Relaxed structures: ZrSnPt2S8

One point defect at a time was put into ZrSnPt2S8: S vacancy (site 5 of 8); Li interstitial. The perfect cell has 36 atoms. Its lattice was held, and the atoms relaxed.

ZrSnPt2S8 (P3m1), relaxed in r2SCAN+rVV10 (VASP):
{"group": "P3m1", "cell": {"a": 3.606, "c": 22.025}, "sites": [["Pt", "1a", 0, 0, 0.263], ["Pt", "1a", 0, 0, 0.4884], ["S", "1b", "1/3", "2/3", 0.0767], ["S", "1b", "1/3", "2/3", 0.3171], ["S", "1b", "1/3", "2/3", 0.5431], ["S", "1b", "1/3", "2/3", 0.8063], ["S", "1c", "2/3", "1/3", 0.2083], ["S", "1c", "2/3", "1/3", 0.4343], ["S", "1c", "2/3", "1/3", 0.6723], ["S", "1c", "2/3", "1/3", 0.9419], ["Sn", "1a", 0, 0, 0.0093], ["Zr", "1a", 0, 0, 0.7393]]}

ZrSnPt2S8 (P3m1), relaxed in rev-vdW-DF2 (VASP):
{"group": "P3m1", "cell": {"a": 3.621, "c": 21.549}, "sites": [["Pt", "1a", 0, 0, 0.2643], ["Pt", "1a", 0, 0, 0.4862], ["S", "1b", "1/3", "2/3", 0.081], ["S", "1b", "1/3", "2/3", 0.3198], ["S", "1b", "1/3", "2/3", 0.5423], ["S", "1b", "1/3", "2/3", 0.8069], ["S", "1c", "2/3", "1/3", 0.2083], ["S", "1c", "2/3", "1/3", 0.4308], ["S", "1c", "2/3", "1/3", 0.6697], ["S", "1c", "2/3", "1/3", 0.9413], ["Sn", "1a", 0, 0, 0.0111], ["Zr", "1a", 0, 0, 0.7384]]}

A neutral S vacancy (site 5 of 8) in ZrSnPt2S8 (P3m1), 36-atom cell, relaxed in r2SCAN+rVV10 (VASP):
{"group": "P31m", "cell": {"a": 6.246, "c": 22.025}, "sites": [["Pt", "3c", 0, 0.3291, 0.5137], ["Pt", "3c", 0, 0.3337, 0.7336], ["S", "1a", 0, 0, 0.1964], ["S", "1a", 0, 0, 0.6788], ["S", "1a", 0, 0, 0.9229], ["S", "2b", "1/3", "2/3", 0.1965], ["S", "2b", "1/3", "2/3", 0.4586], ["S", "2b", "1/3", "2/3", 0.6795], ["S", "2b", "1/3", "2/3", 0.9229], ["S", "3c", 0, 0.6667, 0.0579], ["S", "3c", 0, 0.6667, 0.7883], ["S", "3c", 0, 0.6671, 0.3306], ["S", "3c", 0, 0.6763, 0.5649], ["Sn", "3c", 0, 0.3334, 0.9905], ["Zr", "3c", 0, 0.3334, 0.2636]]}

A neutral S vacancy (site 5 of 8) in ZrSnPt2S8 (P3m1), 36-atom cell, relaxed in rev-vdW-DF2 (VASP):
{"group": "P31m", "cell": {"a": 6.272, "c": 21.549}, "sites": [["Pt", "3c", 0, 0.3284, 0.5151], ["Pt", "3c", 0, 0.3338, 0.733], ["S", "1a", 0, 0, 0.1953], ["S", "1a", 0, 0, 0.6766], ["S", "1a", 0, 0, 0.9189], ["S", "2b", "1/3", "2/3", 0.1954], ["S", "2b", "1/3", "2/3", 0.4588], ["S", "2b", "1/3", "2/3", 0.6778], ["S", "2b", "1/3", "2/3", 0.9189], ["S", "3c", 0, 0.6667, 0.7891], ["S", "3c", 0, 0.6667, 0.0589], ["S", "3c", 0, 0.6671, 0.3327], ["S", "3c", 0, 0.6761, 0.5679], ["Sn", "3c", 0, 0.3334, 0.9891], ["Zr", "3c", 0, 0.3334, 0.264]]}

A neutral Li interstitial in ZrSnPt2S8 (P3m1), 36-atom cell, spin-polarized, relaxed in r2SCAN+rVV10 (VASP):
{"group": "P31m", "cell": {"a": 6.246, "c": 22.025}, "sites": [["Li", "1a", 0, 0, 0.1285], ["Pt", "1a", 0, 0, 0.5135], ["Pt", "1a", 0, 0, 0.7345], ["Pt", "2b", "1/3", "2/3", 0.5135], ["Pt", "2b", "1/3", "2/3", 0.7347], ["S", "3c", 0, 0.3284, 0.0541], ["S", "3c", 0, 0.3328, 0.7892], ["S", "3c", 0, 0.3333, 0.5674], ["S", "3c", 0, 0.3376, 0.3333], ["S", "3c", 0, 0.6596, 0.9183], ["S", "3c", 0, 0.6663, 0.6806], ["S", "3c", 0, 0.6667, 0.4589], ["S", "3c", 0, 0.6709, 0.1975], ["Sn", "1a", 0, 0, 0.9809], ["Sn", "2b", "1/3", "2/3", 0.987], ["Zr", "1a", 0, 0, 0.2702], ["Zr", "2b", "1/3", "2/3", 0.2651]]}

A neutral Li interstitial in ZrSnPt2S8 (P3m1), 36-atom cell, spin-polarized, relaxed in rev-vdW-DF2 (VASP):
{"group": "P31m", "cell": {"a": 6.272, "c": 21.549}, "sites": [["Li", "1a", 0, 0, 0.1272], ["Pt", "1a", 0, 0, 0.5155], ["Pt", "1a", 0, 0, 0.733], ["Pt", "2b", "1/3", "2/3", 0.5155], ["Pt", "2b", "1/3", "2/3", 0.7334], ["S", "3c", 0, 0.3289, 0.0544], ["S", "3c", 0, 0.3325, 0.7892], ["S", "3c", 0, 0.3333, 0.5708], ["S", "3c", 0, 0.3373, 0.3365], ["S", "3c", 0, 0.6586, 0.9136], ["S", "3c", 0, 0.6662, 0.6779], ["S", "3c", 0, 0.6666, 0.4595], ["S", "3c", 0, 0.6701, 0.1976], ["Sn", "1a", 0, 0, 0.9782], ["Sn", "2b", "1/3", "2/3", 0.985], ["Zr", "1a", 0, 0, 0.2717], ["Zr", "2b", "1/3", "2/3", 0.2668]]}
